Relaxed structures from a DFT study of interstitial Au in SiC (F-43m)

They can include metastable forms and reference structures, such as a clean host or a free molecule. Learned potentials proposed many of the starting structures, and made any amorphous part.

A periodic cell (AuC72Si72, charge +1), relaxed in r2SCAN:
145
Lattice="-8.7134 -6.535 6.535 -8.7134 -6.535 -6.535 8.7134 -6.535 6.535" pbc="T T T"
C -9.796 -7.615 -5.448
Si -6.549 -6.537 -4.35
C -7.635 -7.629 -3.259
C -5.464 -5.449 -3.255
Si -10.918 -8.691 -2.206
Si -6.533 -8.709 -2.182
Si -4.374 -6.538 -2.17
C -7.476 -10.058 -1.239
C -14.162 -11.981 -1.087
C -12.003 -9.799 -1.092
C -3.268 -9.803 -1.091
C -5.456 -7.629 -1.078
C -3.285 -5.449 -1.08
C -9.751 -11.906 -1.036
Si -6.327 -10.931 -0.052
Si 0.001 -13.057 0
Si -2.178 -10.888 0
Si -8.714 -10.624 -0.001
Si -4.346 -8.7 -0.004
Si 0 -8.719 0
Au -8.713 -8.368 0
Si -6.51 -6.498 0.03
Si -2.188 -6.536 -0.002
Si -4.349 -4.337 0.007
Si -2.16 -2.177 0.001
Si -11.1 -10.931 0.051
C -7.676 -11.906 1.036
C -9.808 -14.164 1.105
C -12.06 -12.047 1.119
C -3.264 -11.982 1.086
C 1.09 -11.972 1.088
C -5.423 -9.799 1.091
C -1.092 -9.787 1.083
C -3.27 -7.616 1.093
C 1.096 -7.64 1.072
C -1.095 -5.451 1.08
C -5.406 -5.399 1.1
C 1.086 -3.274 1.086
C -3.262 -3.247 1.083
C -9.95 -10.057 1.239
C -7.418 -7.436 1.296
Si 0 -6.566 2.13
Si 2.202 -4.361 2.148
Si -10.914 -13.09 2.204
Si -6.52 -13.068 2.191
Si -2.174 -13.062 2.179
Si -13.102 -10.895 2.204
Si -4.337 -10.888 2.182
Si -0.004 -10.872 2.162
Si -10.894 -8.708 2.182
Si -6.508 -8.691 2.205
Si -2.185 -8.708 2.176
Si 2.183 -8.716 2.173
Si -4.357 -6.527 2.186
Si -2.185 -4.351 2.158
Si 0.005 -2.164 2.165
Si -8.762 -10.929 2.387
C -3.305 -14.159 3.227
C -1.087 -11.936 3.228
C 1.114 -5.511 3.186
C -1.091 -3.264 3.243
C -9.805 -16.329 3.273
C -5.448 -16.325 3.265
C -11.996 -14.168 3.278
C -7.627 -14.143 3.26
C -9.826 -12.047 3.348
C -5.458 -11.964 3.256
C -11.985 -9.81 3.273
C -7.621 -9.798 3.291
C -3.265 -9.791 3.269
C 1.092 -9.795 3.261
C -9.79 -7.628 3.259
C -5.407 -7.623 3.307
C -1.086 -7.607 3.273
C 3.283 -7.633 3.256
C -3.254 -5.428 3.279
C 3.272 -3.275 3.261
Si 0.049 -4.395 4.148
Si -4.355 -13.063 4.348
Si -0.026 -13.033 4.333
Si -2.178 -10.886 4.348
Si -0.003 -8.725 4.343
Si 2.201 -6.556 4.331
Si -2.192 -6.533 4.343
Si 4.388 -4.36 4.33
Si -8.71 -17.407 4.372
Si -10.895 -15.25 4.361
Si -6.528 -15.243 4.359
Si -8.712 -13.101 4.404
Si -10.914 -10.896 4.386
Si -6.527 -10.885 4.376
Si 2.167 -10.889 4.366
Si -8.717 -8.699 4.369
Si -4.338 -8.703 4.37
Si 4.363 -8.718 4.359
Si -6.538 -6.526 4.355
Si -4.376 -4.353 4.352
C -1.294 -13.972 5.238
C -9.803 -18.508 5.446
C -5.443 -14.151 5.441
C 1.09 -11.97 5.449
C -3.307 -11.934 5.434
C -9.798 -9.81 5.448
C -1.087 -9.796 5.443
C 3.268 -9.796 5.445
C -7.63 -7.614 5.447
C 1.095 -7.629 5.429
C 5.473 -7.641 5.44
C 3.347 -5.512 5.415
C -7.622 -16.322 5.451
C -9.808 -14.175 5.463
C -7.615 -11.986 5.453
C -5.45 -9.781 5.452
C -3.244 -7.606 5.466
Si -6.536 -17.422 6.534
Si -4.366 -15.234 6.538
Si -6.525 -13.072 6.537
Si -2.201 -13.032 6.503
Si -8.712 -10.898 6.534
Si -4.364 -10.872 6.528
Si 0.001 -10.894 6.533
Si -6.553 -8.711 6.533
Si -2.178 -8.726 6.538
Si 2.178 -8.725 6.531
Si -4.403 -6.566 6.539
Si 0 -6.642 6.535
Si 4.403 -6.566 6.53
C -5.444 -16.338 7.624
C -3.255 -14.163 7.611
C -5.428 -11.984 7.614
C -1.088 -11.969 7.62
C -3.268 -9.795 7.625
C 1.088 -9.797 7.625
C -5.472 -7.641 7.629
C 3.245 -7.606 7.603
Si -4.338 -13.074 8.704
Si 0.027 -13.034 8.735
Si -2.166 -10.889 8.702
Si 2.18 -10.885 8.721
Si -4.363 -8.718 8.71
Si 0.005 -8.726 8.725
Si 4.339 -8.704 8.699
C -3.248 -11.983 9.788
C 1.088 -11.935 9.84
Si -2.165 -13.072 10.884

A periodic cell (AuC36Si36, charge +3), relaxed in HSE06:
73
Lattice="0 -4.3567 8.7134 8.7134 0 4.3567 -4.3567 8.7134 0" pbc="T T T"
C 1.082 1.077 1.089
C -1.108 3.231 1.085
Si -2.187 4.349 2.134
Si 0.004 6.545 2.141
Si 2.162 -0.012 2.174
Si -0.01 2.156 2.158
C 1.071 -1.099 3.25
C -1.096 1.007 3.181
C -1.115 5.467 3.193
C 1.09 7.6 3.249
C 3.253 1.056 3.258
C 1.073 3.238 3.254
C 3.255 5.419 3.261
Si 0.109 4.493 4.218
Si -0.019 -0.042 4.348
Si 4.348 -0.039 4.331
Si 2.179 2.153 4.327
Si 4.338 4.34 4.349
Si -2.193 6.532 4.323
Si 2.196 6.532 4.333
Si 8.69 0.006 4.372
Si 6.516 2.134 4.363
C 3.289 -1.155 5.419
C 1.16 0.997 5.428
C 5.425 1.045 5.436
C 3.233 3.247 5.408
C -1.09 3.948 5.424
C 5.423 5.427 5.432
C -3.343 5.499 5.408
C 1.138 5.455 5.446
C 3.273 7.583 5.414
Au -1.641 2.229 5.988
Si -0.049 -2.176 6.536
Si 2.232 -0.107 6.52
Si 6.521 -0.093 6.46
Si 4.285 2.142 6.453
Si 2.203 4.346 6.518
Si 0.015 6.506 6.519
Si 4.347 6.516 6.528
Si -2.295 4.617 6.636
Si 0.415 1.899 6.808
C 5.37 3.275 7.536
C 1.09 -1.128 7.62
C 5.447 -1.123 7.605
C 3.262 1.049 7.612
C -3.277 3.287 7.633
C 3.263 5.426 7.61
C -1.095 1.004 7.687
C 1.162 3.271 7.677
C -1.064 5.492 7.683
Si 6.244 1.909 8.287
Si 6.521 -2.22 8.693
Si 4.312 -0.097 8.674
Si -0.003 4.346 8.729
Si 4.33 4.351 8.705
Si 2.17 -2.181 8.754
Si 0.03 -0.086 8.755
Si 2.239 2.147 8.767
Si -2.199 2.183 8.779
C 5.443 -3.288 9.8
C 3.264 -1.113 9.816
C 7.595 -1.118 9.783
C 5.369 1.014 9.795
C 1.093 1.063 9.795
C -1.094 3.268 9.794
C 3.279 3.264 9.815
Si 4.339 -2.226 10.889
Si 6.493 -0.18 10.907
Si 2.182 -0.024 10.887
Si 4.291 2.179 10.913
Si 2.168 4.348 10.893
C 7.608 -3.281 11.98
C 5.405 -1.147 12.004

A periodic cell (AuC36Si36, charge +2, net moment 1 μB), relaxed in HSE06:
73
Lattice="0 -4.3567 8.7134 8.7134 0 4.3567 -4.3567 8.7134 0" pbc="T T T"
C 1.089 1.074 1.09
C -1.1 3.26 1.065
Si -0.034 2.162 2.127
Si 2.179 -0.025 2.158
Si -2.145 4.361 2.157
Si -0.015 6.549 2.185
C 3.278 1.074 3.238
C 1.009 3.311 3.175
C 3.27 5.514 3.184
C 1.098 -1.099 3.254
C -1.077 1.07 3.26
C -1.1 5.457 3.254
C 1.078 7.646 3.253
Si 2.091 2.181 4.104
Si 4.406 4.456 4.239
Si -0.006 -0.041 4.337
Si 6.561 2.172 4.335
Si -0.018 4.386 4.338
Si -2.186 6.525 4.342
Si 2.183 6.565 4.312
Si 4.349 -0.003 4.363
Si -2.082 2.165 4.426
C 3.002 3.673 5.048
C 3.254 -1.092 5.437
C 5.557 1.005 5.432
C 1.027 1.064 5.424
C -3.263 5.441 5.439
C 5.469 5.433 5.433
C 1.024 5.539 5.397
C 3.314 7.58 5.419
C -1.053 3.294 5.468
Au 2.753 2.225 6.356
Si -0.007 -2.209 6.531
Si 4.333 -2.149 6.543
Si 6.623 -0.094 6.531
Si -2.17 4.373 6.539
Si 2.112 4.572 6.513
Si 4.394 6.519 6.512
Si 2.136 -0.158 6.554
Si -0.048 2.185 6.556
Si 4.848 1.897 6.822
C 5.482 -1.121 7.628
C -1.085 1.079 7.635
C -3.243 3.271 7.614
C 1.069 3.298 7.64
C -1.088 5.461 7.627
C 3.301 5.457 7.613
C 1.056 -1.136 7.654
C 5.566 3.28 7.695
C 3.276 0.919 7.809
Si 2.181 -2.196 8.734
Si 6.561 -2.197 8.725
Si -0.007 -0.003 8.716
Si -2.164 2.182 8.708
Si -4.339 4.345 8.698
Si -0.012 4.381 8.73
Si 4.369 4.355 8.706
Si 4.442 -0.086 8.798
Si 2.165 2.187 8.844
C 5.459 -3.269 9.799
C 3.276 -1.116 9.829
C 7.64 -1.106 9.803
C 1.059 1.088 9.816
C 5.494 1.081 9.822
C -1.087 3.266 9.794
C 3.289 3.294 9.799
Si 4.378 -2.194 10.891
Si 2.185 0.023 10.864
Si 6.568 -0.018 10.902
Si 4.391 2.212 10.863
Si 2.181 4.368 10.893
C 7.63 -3.283 11.976
C 5.458 -1.103 11.973

A periodic cell (AuC36Si36, charge +1), relaxed in HSE06:
73
Lattice="0 -4.3567 8.7134 8.7134 0 4.3567 -4.3567 8.7134 0" pbc="T T T"
Si -0.03 -0.028 0.226
C 1.115 1.103 1.125
C -1.033 3.296 1.068
Si -2.131 4.371 2.147
Si 2.199 0.01 2.218
Si 0.026 2.223 2.18
Si -0.02 6.533 2.201
C -1.061 1.134 3.229
C 1.098 -1.089 3.289
C 3.288 1.099 3.289
C 1.126 3.287 3.265
C -1.086 5.444 3.278
C 3.285 5.455 3.297
C 1.019 7.577 3.318
Si 0.001 0.041 4.347
Si -2.141 2.18 4.343
Si 0.042 4.363 4.343
Si 4.341 0.005 4.396
Si 2.199 2.19 4.367
Si 6.566 2.2 4.368
Si 4.39 4.358 4.371
Si -2.168 6.547 4.373
Si 2.18 6.53 4.387
C -3.109 5.206 5.319
C 5.468 1.087 5.439
C -0.983 3.212 5.428
C 3.292 3.282 5.448
C 5.468 5.476 5.437
C 3.261 -1.092 5.476
C 1.136 1.092 5.454
C 1.102 5.444 5.459
C 3.257 7.569 5.538
Si 4.369 -2.162 6.534
Si 0.073 2.159 6.545
Si 4.391 2.175 6.506
Si -1.949 4.32 6.495
Si 2.199 4.359 6.534
Au 0.022 -1.824 6.559
Si 2.227 0.041 6.579
Si 6.53 0.013 6.571
Si 4.382 6.521 6.576
C 5.505 3.231 7.539
C 5.423 -1.09 7.613
C -1.072 1.137 7.628
C -3.301 3.366 7.589
C 3.282 5.439 7.636
C -1.054 5.454 7.638
C 3.331 1.166 7.653
C 1.126 3.286 7.651
C 1.314 -0.89 7.84
Si 4.43 4.314 8.524
Si 6.532 -2.151 8.713
Si 4.374 0.013 8.726
Si 0.06 0.063 8.738
Si -2.141 2.199 8.727
Si 2.204 2.205 8.724
Si 0.022 4.369 8.731
Si 2.223 -2.149 8.752
C 7.45 -0.895 9.617
C 5.444 -3.248 9.826
C 5.442 1.143 9.807
C -1.086 3.293 9.81
C 3.323 -1.078 9.851
C 1.132 1.172 9.856
C 3.331 3.379 9.884
Si 4.379 -2.151 10.932
Si 2.205 0.015 10.897
Si 6.548 0.039 10.883
Si 4.362 2.107 10.909
Si 4.373 4.631 10.907
Si 1.985 4.331 10.965
C 5.488 -1.076 11.993
C 7.502 -3.502 12.139

A periodic cell (AuC36Si36, net moment 1 μB), relaxed in HSE06:
73
Lattice="0 -4.3567 8.7134 8.7134 0 4.3567 -4.3567 8.7134 0" pbc="T T T"
Si -4.328 8.639 0.068
C 1.119 1.071 1.102
C -1.028 3.277 1.08
Si 2.2 -0.02 2.199
Si 0.038 2.191 2.16
Si -2.133 4.343 2.173
Si 2.231 4.361 2.215
Si -0.01 6.525 2.239
C -1.072 1.127 3.208
C 1.096 -1.115 3.283
C 3.287 1.068 3.288
C 1.121 3.263 3.27
C -1.085 5.422 3.292
C 3.303 5.443 3.307
C 1.041 7.556 3.338
Si -0.011 0.046 4.272
Si 4.358 -0.019 4.388
Si -2.143 2.168 4.35
Si 2.207 2.173 4.36
Si 6.587 2.163 4.361
Si 0.023 4.335 4.366
Si 4.394 4.344 4.378
Si -2.181 6.51 4.384
Si 2.194 6.503 4.401
C -3.16 5.205 5.337
C 5.474 1.069 5.433
C 3.299 3.251 5.446
C 3.267 -1.108 5.475
C 1.132 1.086 5.456
C -1.034 3.221 5.451
C 1.098 5.413 5.465
C 5.48 5.425 5.463
C 3.287 7.572 5.498
Si 6.546 -0.019 6.539
Si 0.045 2.166 6.546
Si 4.42 2.172 6.507
Si 2.194 4.324 6.531
Si -0.001 6.511 6.538
Au 0.087 -1.103 6.61
Si 2.333 0.069 6.606
Si -2.115 4.277 6.552
Si 4.377 6.494 6.557
C 5.424 -1.113 7.603
C -1.049 1.1 7.65
C 5.513 3.213 7.556
C 1.118 3.25 7.645
C -1.076 5.417 7.634
C 3.288 5.392 7.611
C 3.376 1.172 7.655
C -3.24 3.241 7.654
C 1.461 -0.82 7.978
Si 4.396 4.231 8.591
Si 6.507 -2.236 8.685
Si 4.392 0.002 8.737
Si -2.15 2.161 8.741
Si 2.215 2.185 8.742
Si 0.003 4.326 8.727
Si 2.279 -2.189 8.799
Si 0.099 0.083 8.851
C 7.385 -0.903 9.555
C 5.427 -3.309 9.827
C 5.427 1.149 9.81
C -1.073 3.245 9.831
C 3.287 3.278 9.837
C 3.36 -1.095 9.884
C 1.143 1.171 9.912
Si 8.359 -3.129 10.535
Si 4.402 -2.193 10.939
Si 6.476 0.057 10.877
Si 4.361 2.183 10.921
Si 2.054 4.239 10.934
C 5.497 -1.101 12.002
C 7.526 -3.505 12.091

A periodic cell (AuC36Si36, charge -1), relaxed in HSE06:
73
Lattice="0 -4.3567 8.7134 8.7134 0 4.3567 -4.3567 8.7134 0" pbc="T T T"
Si -4.33 8.651 0.056
C 1.124 1.071 1.101
C -1.03 3.277 1.081
Si 2.198 -0.021 2.2
Si 0.038 2.191 2.155
Si -2.136 4.342 2.175
Si 2.231 4.364 2.214
Si -0.007 6.529 2.241
C -1.07 1.13 3.201
C 1.093 -1.116 3.284
C 3.287 1.065 3.291
C 1.121 3.263 3.271
C -1.086 5.424 3.291
C 3.303 5.439 3.313
C 1.05 7.562 3.335
Si -0.009 0.056 4.275
Si 4.363 -0.022 4.39
Si -2.145 2.166 4.351
Si 2.21 2.171 4.361
Si 6.593 2.152 4.359
Si 0.017 4.336 4.368
Si 4.396 4.34 4.379
Si -2.186 6.503 4.392
Si 2.194 6.504 4.401
C 5.476 1.068 5.437
C 3.301 3.245 5.443
C -3.167 5.222 5.352
C 3.273 -1.111 5.478
C 1.138 1.092 5.458
C -1.04 3.222 5.453
C 1.093 5.412 5.462
C 5.481 5.421 5.46
C 3.291 7.575 5.492
Si 6.548 -0.026 6.543
Si 0.042 2.167 6.546
Si 4.423 2.173 6.512
Si -2.129 4.29 6.546
Si 2.194 4.324 6.522
Si 0.008 6.51 6.549
Si 4.373 6.49 6.549
Au 0.099 -1.082 6.611
Si 2.338 0.067 6.607
C 5.445 -1.127 7.619
C 1.117 3.249 7.645
C 5.508 3.218 7.566
C -1.079 5.417 7.633
C 3.288 5.383 7.58
C -1.05 1.107 7.656
C 3.382 1.164 7.652
C -3.243 3.238 7.652
C 1.468 -0.815 7.988
Si 4.376 4.242 8.611
Si 6.557 -2.279 8.735
Si 4.402 -0.004 8.737
Si -2.153 2.161 8.742
Si 2.215 2.168 8.742
Si -0.005 4.327 8.728
Si 2.284 -2.188 8.802
Si 0.096 0.082 8.852
C 7.396 -0.872 9.562
C 5.395 -3.318 9.827
C 5.427 1.147 9.812
C -1.078 3.242 9.833
C 3.277 3.237 9.828
C 3.362 -1.091 9.888
C 1.135 1.166 9.914
Si 8.284 -3.091 10.463
Si 4.4 -2.197 10.937
Si 6.483 0.066 10.878
Si 4.354 2.177 10.915
Si 2.074 4.251 10.914
C 5.5 -1.103 12
C 7.542 -3.49 12.086

A periodic cell (AuC36Si36, charge +3), relaxed in DD-RSH-CAM:
73
Lattice="0 -4.3567 8.7134 8.7134 0 4.3567 -4.3567 8.7134 0" pbc="T T T"
C 1.081 1.076 1.089
C -1.108 3.23 1.086
Si -2.187 4.349 2.133
Si 0.005 6.545 2.14
Si 2.162 -0.012 2.175
Si -0.011 2.156 2.158
C -1.097 1.008 3.182
C -1.116 5.468 3.192
C 1.09 7.6 3.249
C 1.07 -1.099 3.25
C 3.252 1.056 3.258
C 1.074 3.238 3.253
C 3.256 5.419 3.262
Si 0.111 4.495 4.215
Si -0.019 -0.043 4.348
Si 4.347 -0.039 4.331
Si 2.179 2.154 4.328
Si 4.339 4.34 4.349
Si -2.194 6.532 4.323
Si 2.197 6.532 4.333
Si 8.69 0.005 4.372
Si 6.517 2.134 4.363
C 3.288 -1.156 5.419
C 1.158 0.998 5.427
C 5.425 1.045 5.436
C 3.233 3.248 5.408
C -1.089 3.962 5.422
C 5.423 5.427 5.432
C -3.344 5.499 5.408
C 1.139 5.456 5.447
C 3.273 7.583 5.415
Au -1.635 2.231 5.982
Si -0.049 -2.176 6.536
Si 2.231 -0.107 6.519
Si 6.521 -0.093 6.46
Si 4.285 2.142 6.453
Si 2.204 4.346 6.518
Si 0.014 6.506 6.518
Si 4.347 6.516 6.528
Si -2.297 4.617 6.636
Si 0.415 1.897 6.812
C 5.37 3.276 7.535
C 1.091 -1.129 7.62
C 5.447 -1.123 7.605
C 3.261 1.049 7.611
C -3.277 3.286 7.633
C 3.263 5.426 7.61
C -1.094 1.001 7.691
C 1.162 3.273 7.678
C -1.063 5.491 7.683
Si 6.24 1.907 8.287
Si 6.521 -2.22 8.694
Si 4.31 -0.098 8.673
Si -0.003 4.346 8.73
Si 4.329 4.35 8.706
Si 2.169 -2.183 8.754
Si 0.031 -0.087 8.756
Si 2.239 2.147 8.767
Si -2.197 2.182 8.777
C 5.443 -3.288 9.801
C 3.263 -1.114 9.815
C 7.595 -1.118 9.784
C 5.365 1.012 9.793
C 1.093 1.062 9.795
C -1.094 3.268 9.794
C 3.279 3.264 9.815
Si 4.339 -2.226 10.889
Si 6.493 -0.177 10.908
Si 2.184 -0.024 10.886
Si 4.293 2.179 10.912
Si 2.168 4.348 10.893
C 7.608 -3.282 11.981
C 5.405 -1.146 12.004

A periodic cell (AuC36Si36, charge +2, net moment 1 μB), relaxed in DD-RSH-CAM:
73
Lattice="0 -4.3567 8.7134 8.7134 0 4.3567 -4.3567 8.7134 0" pbc="T T T"
C 1.089 1.074 1.09
C -1.1 3.26 1.064
Si -0.035 2.162 2.127
Si 2.179 -0.024 2.159
Si -2.144 4.361 2.157
Si -0.015 6.549 2.185
C 3.278 1.074 3.239
C 1.008 3.312 3.173
C 3.27 5.514 3.183
C 1.097 -1.099 3.254
C -1.078 1.07 3.26
C -1.1 5.457 3.254
C 1.078 7.646 3.253
Si 2.089 2.182 4.105
Si 4.406 4.456 4.239
Si -0.007 -0.041 4.337
Si 6.561 2.173 4.335
Si -0.018 4.386 4.338
Si -2.187 6.525 4.342
Si 2.183 6.565 4.312
Si 4.348 -0.004 4.363
Si -2.081 2.165 4.428
C 2.998 3.679 5.041
C 3.253 -1.092 5.437
C 5.557 1.004 5.431
C 1.027 1.064 5.424
C -3.263 5.441 5.439
C 5.469 5.433 5.433
C 1.023 5.54 5.397
C 3.314 7.58 5.418
C -1.052 3.294 5.469
Au 2.766 2.226 6.354
Si -0.007 -2.209 6.531
Si 4.332 -2.149 6.543
Si 6.623 -0.095 6.531
Si -2.17 4.372 6.539
Si 2.11 4.571 6.513
Si 4.394 6.519 6.512
Si 2.135 -0.156 6.554
Si -0.046 2.185 6.556
Si 4.855 1.891 6.829
C 5.482 -1.121 7.628
C -1.084 1.079 7.634
C -3.243 3.27 7.614
C 1.069 3.298 7.64
C -1.088 5.46 7.627
C 3.301 5.456 7.612
C 1.056 -1.137 7.654
C 5.567 3.281 7.696
C 3.275 0.917 7.812
Si 2.181 -2.196 8.734
Si 6.561 -2.197 8.725
Si -0.006 -0.003 8.716
Si -2.163 2.182 8.708
Si -4.339 4.346 8.698
Si -0.012 4.38 8.73
Si 4.369 4.355 8.706
Si 4.442 -0.087 8.799
Si 2.164 2.187 8.843
C 5.459 -3.269 9.799
C 3.276 -1.117 9.83
C 7.639 -1.107 9.803
C 1.058 1.088 9.816
C 5.494 1.081 9.823
C -1.088 3.266 9.794
C 3.288 3.294 9.799
Si 4.378 -2.194 10.892
Si 2.184 0.023 10.864
Si 6.569 -0.017 10.902
Si 4.39 2.213 10.862
Si 2.18 4.368 10.893
C 7.629 -3.283 11.976
C 5.458 -1.104 11.972

A periodic cell (AuC36Si36, charge +1), relaxed in DD-RSH-CAM:
73
Lattice="0 -4.3567 8.7134 8.7134 0 4.3567 -4.3567 8.7134 0" pbc="T T T"
Si -0.03 -0.03 0.225
C 1.114 1.103 1.125
C -1.032 3.297 1.066
Si -2.13 4.37 2.147
Si 2.198 0.01 2.218
Si 0.026 2.224 2.179
Si -0.021 6.533 2.202
C -1.062 1.135 3.228
C 1.097 -1.09 3.29
C 3.287 1.099 3.289
C 1.126 3.286 3.265
C -1.086 5.443 3.279
C 3.285 5.454 3.297
C 1.017 7.576 3.318
Si -0.001 0.044 4.345
Si -2.142 2.182 4.343
Si 0.043 4.363 4.343
Si 4.341 0.004 4.395
Si 2.198 2.19 4.367
Si 6.567 2.199 4.367
Si 4.391 4.357 4.371
Si -2.17 6.545 4.374
Si 2.181 6.531 4.386
C -3.109 5.201 5.318
C 5.469 1.086 5.438
C -0.981 3.212 5.428
C 3.292 3.281 5.448
C 5.468 5.476 5.437
C 3.26 -1.093 5.477
C 1.136 1.091 5.454
C 1.103 5.444 5.459
C 3.257 7.568 5.539
Si 4.369 -2.162 6.533
Si 0.074 2.159 6.545
Si 4.392 2.176 6.505
Si -1.95 4.319 6.495
Si 2.199 4.359 6.534
Au 0.022 -1.818 6.559
Si 2.229 0.043 6.58
Si 6.53 0.012 6.571
Si 4.382 6.52 6.577
C 5.505 3.231 7.537
C 5.423 -1.091 7.613
C -1.071 1.136 7.627
C -3.301 3.364 7.59
C 3.282 5.438 7.637
C -1.054 5.454 7.638
C 3.333 1.167 7.653
C 1.126 3.287 7.651
C 1.32 -0.882 7.846
Si 4.429 4.312 8.524
Si 6.532 -2.15 8.714
Si 4.374 0.013 8.726
Si 0.061 0.066 8.74
Si -2.14 2.198 8.728
Si 2.204 2.206 8.723
Si 0.022 4.369 8.731
Si 2.223 -2.149 8.752
C 7.444 -0.887 9.612
C 5.444 -3.248 9.826
C 5.441 1.144 9.806
C -1.085 3.293 9.81
C 3.323 -1.08 9.852
C 1.132 1.174 9.858
C 3.33 3.378 9.884
Si 4.379 -2.151 10.932
Si 2.206 0.015 10.897
Si 6.545 0.041 10.881
Si 4.361 2.107 10.909
Si 4.373 4.629 10.907
Si 1.985 4.329 10.965
C 5.489 -1.077 11.992
C 7.502 -3.507 12.14

A periodic cell (AuC36Si36, net moment 1 μB), relaxed in DD-RSH-CAM:
73
Lattice="0 -4.3567 8.7134 8.7134 0 4.3567 -4.3567 8.7134 0" pbc="T T T"
Si -4.328 8.64 0.067
C 1.118 1.071 1.102
C -1.027 3.277 1.081
Si 2.2 -0.02 2.199
Si 0.038 2.191 2.161
Si -2.133 4.343 2.173
Si 2.231 4.361 2.214
Si -0.009 6.526 2.239
C -1.071 1.126 3.209
C 1.096 -1.115 3.283
C 3.287 1.068 3.288
C 1.121 3.263 3.27
C -1.085 5.422 3.292
C 3.303 5.443 3.307
C 1.04 7.556 3.338
Si -0.011 0.045 4.273
Si 4.358 -0.019 4.388
Si -2.143 2.168 4.351
Si 2.207 2.173 4.36
Si 6.587 2.164 4.361
Si 0.023 4.335 4.366
Si 4.394 4.344 4.378
Si -2.181 6.511 4.383
Si 2.194 6.503 4.4
C -3.161 5.207 5.337
C 5.475 1.069 5.434
C 3.299 3.251 5.446
C 3.267 -1.107 5.476
C 1.132 1.086 5.457
C -1.035 3.222 5.451
C 1.098 5.414 5.464
C 5.48 5.425 5.462
C 3.287 7.572 5.498
Si 6.546 -0.019 6.539
Si 0.044 2.166 6.546
Si 4.421 2.173 6.508
Si 2.194 4.324 6.53
Si -0.002 6.511 6.538
Au 0.089 -1.105 6.612
Si 2.333 0.069 6.607
Si -2.116 4.278 6.551
Si 4.377 6.494 6.556
C 5.423 -1.114 7.602
C -1.049 1.099 7.65
C 5.513 3.212 7.556
C 1.118 3.251 7.645
C -1.076 5.418 7.633
C 3.288 5.392 7.611
C 3.377 1.173 7.655
C -3.241 3.241 7.653
C 1.464 -0.817 7.982
Si 4.396 4.231 8.59
Si 6.506 -2.236 8.684
Si 4.392 0.001 8.737
Si -2.15 2.161 8.741
Si 2.215 2.186 8.742
Si 0.003 4.326 8.727
Si 2.279 -2.189 8.799
Si 0.1 0.083 8.851
C 7.383 -0.904 9.554
C 5.427 -3.309 9.827
C 5.427 1.148 9.81
C -1.073 3.245 9.831
C 3.288 3.279 9.837
C 3.36 -1.096 9.884
C 1.143 1.171 9.912
Si 8.356 -3.129 10.532
Si 4.402 -2.193 10.94
Si 6.477 0.056 10.878
Si 4.361 2.183 10.92
Si 2.053 4.239 10.934
C 5.497 -1.102 12.002
C 7.526 -3.504 12.09

A periodic cell (AuC36Si36, charge -1), relaxed in DD-RSH-CAM:
73
Lattice="0 -4.3567 8.7134 8.7134 0 4.3567 -4.3567 8.7134 0" pbc="T T T"
Si -4.331 8.651 0.056
C 1.124 1.071 1.101
C -1.028 3.277 1.081
Si 2.198 -0.02 2.199
Si 0.038 2.19 2.155
Si -2.135 4.343 2.175
Si 2.231 4.364 2.214
Si -0.008 6.529 2.241
C -1.069 1.128 3.202
C 1.093 -1.116 3.283
C 3.286 1.065 3.291
C 1.121 3.262 3.271
C -1.086 5.424 3.291
C 3.302 5.438 3.313
C 1.049 7.561 3.335
Si -0.01 0.055 4.275
Si 4.363 -0.021 4.391
Si -2.144 2.165 4.352
Si 2.21 2.171 4.362
Si 6.593 2.153 4.359
Si 0.017 4.337 4.368
Si 4.396 4.341 4.379
Si -2.186 6.504 4.392
Si 2.195 6.504 4.402
C 5.476 1.068 5.436
C 3.301 3.245 5.444
C -3.169 5.223 5.352
C 3.272 -1.11 5.478
C 1.137 1.091 5.458
C -1.04 3.223 5.453
C 1.093 5.412 5.463
C 5.481 5.421 5.46
C 3.291 7.575 5.492
Si 6.548 -0.025 6.542
Si 0.041 2.166 6.546
Si 4.424 2.173 6.512
Si -2.13 4.29 6.546
Si 2.194 4.324 6.522
Si 0.007 6.51 6.548
Si 4.372 6.49 6.548
Au 0.101 -1.086 6.613
Si 2.338 0.068 6.609
C 5.443 -1.126 7.617
C 1.117 3.249 7.645
C 5.51 3.217 7.564
C -1.079 5.417 7.633
C 3.288 5.383 7.582
C -1.049 1.105 7.655
C 3.382 1.165 7.652
C -3.244 3.238 7.651
C 1.472 -0.812 7.993
Si 4.378 4.241 8.609
Si 6.553 -2.277 8.73
Si 4.401 -0.004 8.737
Si -2.153 2.161 8.742
Si 2.215 2.169 8.742
Si -0.006 4.327 8.729
Si 2.284 -2.187 8.802
Si 0.098 0.083 8.853
C 7.395 -0.876 9.561
C 5.397 -3.317 9.826
C 5.427 1.146 9.812
C -1.078 3.242 9.833
C 3.278 3.239 9.829
C 3.362 -1.092 9.888
C 1.135 1.167 9.915
Si 8.283 -3.092 10.461
Si 4.4 -2.197 10.938
Si 6.484 0.065 10.878
Si 4.354 2.175 10.914
Si 2.072 4.249 10.915
C 5.501 -1.104 12
C 7.541 -3.489 12.085
